Relaxed structures: Cr2GaC

Biaxial strain was applied to Cr2GaC in the (0001) plane. Positive strain is tensile. The atoms and the rest of the lattice relaxed, so that the only stress is the imposed one.

Cr2GaC (P63/mmc), relaxed in optPBE-vdW (VASP):
{"group": "P6_3/mmc", "cell": {"a": 2.882, "c": 12.485}, "sites": [["C", "2a", 0, 0, 0], ["Cr", "4f", "1/3", "2/3", 0.5848], ["Ga", "2c", "1/3", "2/3", 0.25]]}

Cr2GaC (P63/mmc), relaxed in revTPSS (VASP):
{"group": "P6_3/mmc", "cell": {"a": 2.831, "c": 12.401}, "sites": [["C", "2a", 0, 0, 0], ["Cr", "4f", "1/3", "2/3", 0.5859], ["Ga", "2c", "1/3", "2/3", 0.25]]}

Cr2GaC (P63/mmc), -1% biaxial strain in the (0001) plane, relaxed in r2SCAN (VASP):
{"group": "P6_3/mmc", "cell": {"a": 2.826, "c": 12.496}, "sites": [["C", "2a", 0, 0, 0], ["Cr", "4f", "1/3", "2/3", 0.5859], ["Ga", "2c", "1/3", "2/3", 0.25]]}

Cr2GaC (P63/mmc), -1% biaxial strain in the (0001) plane, relaxed in PBEsol (VASP):
{"group": "P6_3/mmc", "cell": {"a": 2.804, "c": 12.472}, "sites": [["C", "2a", 0, 0, 0], ["Cr", "4f", "1/3", "2/3", 0.5856], ["Ga", "2c", "1/3", "2/3", 0.25]]}

Cr2GaC (P63/mmc), -1% biaxial strain in the (0001) plane, relaxed in optPBE-vdW (VASP):
{"group": "P6_3/mmc", "cell": {"a": 2.854, "c": 12.58}, "sites": [["C", "2a", 0, 0, 0], ["Cr", "4f", "1/3", "2/3", 0.5854], ["Ga", "2c", "1/3", "2/3", 0.25]]}

Cr2GaC (P63/mmc), -2% biaxial strain in the (0001) plane, relaxed in r2SCAN (VASP):
{"group": "P6_3/mmc", "cell": {"a": 2.797, "c": 12.592}, "sites": [["C", "2a", 0, 0, 0], ["Cr", "4f", "1/3", "2/3", 0.5864], ["Ga", "2c", "1/3", "2/3", 0.25]]}

Cr2GaC (P63/mmc), -2% biaxial strain in the (0001) plane, relaxed in PBEsol (VASP):
{"group": "P6_3/mmc", "cell": {"a": 2.776, "c": 12.568}, "sites": [["C", "2a", 0, 0, 0], ["Cr", "4f", "1/3", "2/3", 0.5861], ["Ga", "2c", "1/3", "2/3", 0.25]]}

Cr2GaC (P63/mmc), -2% biaxial strain in the (0001) plane, relaxed in optPBE-vdW (VASP):
{"group": "P6_3/mmc", "cell": {"a": 2.825, "c": 12.677}, "sites": [["C", "2a", 0, 0, 0], ["Cr", "4f", "1/3", "2/3", 0.5859], ["Ga", "2c", "1/3", "2/3", 0.25]]}

Cr2GaC (P63/mmc), -3% biaxial strain in the (0001) plane, relaxed in r2SCAN (VASP):
{"group": "P6_3/mmc", "cell": {"a": 2.769, "c": 12.689}, "sites": [["C", "2a", 0, 0, 0], ["Cr", "4f", "1/3", "2/3", 0.5868], ["Ga", "2c", "1/3", "2/3", 0.25]]}

Cr2GaC (P63/mmc), -3% biaxial strain in the (0001) plane, relaxed in PBEsol (VASP):
{"group": "P6_3/mmc", "cell": {"a": 2.747, "c": 12.665}, "sites": [["C", "2a", 0, 0, 0], ["Cr", "4f", "1/3", "2/3", 0.5866], ["Ga", "2c", "1/3", "2/3", 0.25]]}

Cr2GaC (P63/mmc), -3% biaxial strain in the (0001) plane, relaxed in optPBE-vdW (VASP):
{"group": "P6_3/mmc", "cell": {"a": 2.796, "c": 12.775}, "sites": [["C", "2a", 0, 0, 0], ["Cr", "4f", "1/3", "2/3", 0.5864], ["Ga", "2c", "1/3", "2/3", 0.25]]}

Cr2GaC (P63/mmc), -3% biaxial strain in the (0001) plane, relaxed in revTPSS (VASP):
{"group": "P6_3/mmc", "cell": {"a": 2.746, "c": 12.697}, "sites": [["C", "2a", 0, 0, 0], ["Cr", "4f", "1/3", "2/3", 0.5874], ["Ga", "2c", "1/3", "2/3", 0.25]]}

Cr2GaC (P63/mmc), -3% biaxial strain in the (0001) plane, other dimensions held, relaxed in r2SCAN (VASP):
{"group": "P6_3/mmc", "cell": {"a": 2.769, "c": 12.401}, "sites": [["C", "2a", 0, 0, 0], ["Cr", "4f", "1/3", "2/3", 0.5876], ["Ga", "2c", "1/3", "2/3", 0.25]]}

Cr2GaC (P63/mmc), -3% biaxial strain in the (0001) plane, other dimensions held, relaxed in PBEsol (VASP):
{"group": "P6_3/mmc", "cell": {"a": 2.747, "c": 12.377}, "sites": [["C", "2a", 0, 0, 0], ["Cr", "4f", "1/3", "2/3", 0.5873], ["Ga", "2c", "1/3", "2/3", 0.25]]}

Cr2GaC (P63/mmc), -3% biaxial strain in the (0001) plane, other dimensions held, relaxed in optPBE-vdW (VASP):
{"group": "P6_3/mmc", "cell": {"a": 2.796, "c": 12.485}, "sites": [["C", "2a", 0, 0, 0], ["Cr", "4f", "1/3", "2/3", 0.5871], ["Ga", "2c", "1/3", "2/3", 0.25]]}
